Computed properties of Ba2ScPdO6 (Fm-3m)

Ba2ScPdO6 was modelled from Ba2ScPtO6 (Fm-3m) by replacing Pt by Pd.

We optimised the atoms and lattice with plane-wave r2SCAN in our DFT code, keeping the symmetry. For comparison we relaxed it with the hybrid HSE06 (our DFT code) and PBEsol (our DFT code).

Computing times, on virtual CPUs of a shared AMD EPYC server
Method | k-points | One run
r2SCAN (our DFT code) | 6×6×6 | 25 s on 1 CPU
PBEsol (our DFT code) | 6×6×6 | 18 s on 1 CPU
SCAN (VASP) | 6×6×6 | not given
TM (VASP) | 6×6×6 | not given
HSE06 (our DFT code) | 6×6×6 | 62 s on 4 CPUs
One run is the wall time to compute the 10-atom cell from scratch, at fixed geometry with those k-points, plus any analysis of its bands, orbitals and charges, which differs between methods.

HSE06 tends to make a metal's bands too wide and its moments too large, so a GGA is often nearer to measurement. The density of states is a broadened average over interpolated bands, and can be 20% or more from the value at the Fermi level itself. A review of the runs doubts the density of states, as a missing or small moment may come from starting with too little spin, or none.

data_Ba2ScPdO6
_symmetry_space_group_name_H-M 'Fm-3m'
_symmetry_Int_Tables_number 225
_cell_length_a 8.144
_cell_length_b 8.144
_cell_length_c 8.144
_cell_angle_alpha 90
_cell_angle_beta 90
_cell_angle_gamma 90
loop_
_atom_site_label
_atom_site_fract_x
_atom_site_fract_y
_atom_site_fract_z
O1 0 0 0.2438
Sc1 0 0 0.5
Ba1 0.25 0.25 0.25
Pd1 0 0 0

Property | Method and value
Formation energy (eV/atom) | r2SCAN gives −2.399, HSE06 gives −2.122, PBEsol gives −2.280
Volume per atom (Å³) | r2SCAN gives 13.50, HSE06 gives 13.34, PBEsol gives 13.21
Bulk modulus (GPa) | PBEsol gives 152
Density of states at E_F (states/eV per atom) | r2SCAN gives 0.84, HSE06 gives 0.76, PBEsol gives 0.77
Shear modulus (GPa) | PBEsol gives 86
Debye temperature from elasticity (K) | PBEsol gives 506

It has no band gap in r2SCAN, and the states at the Fermi level are mainly O p and Pd d. It has none in HSE06 either. The hybrid HSE06 in the program VASP has no result, as it failed a test of convergence.

At 0 K, r2SCAN finds no imaginary vibration in a supercell of 80 atoms.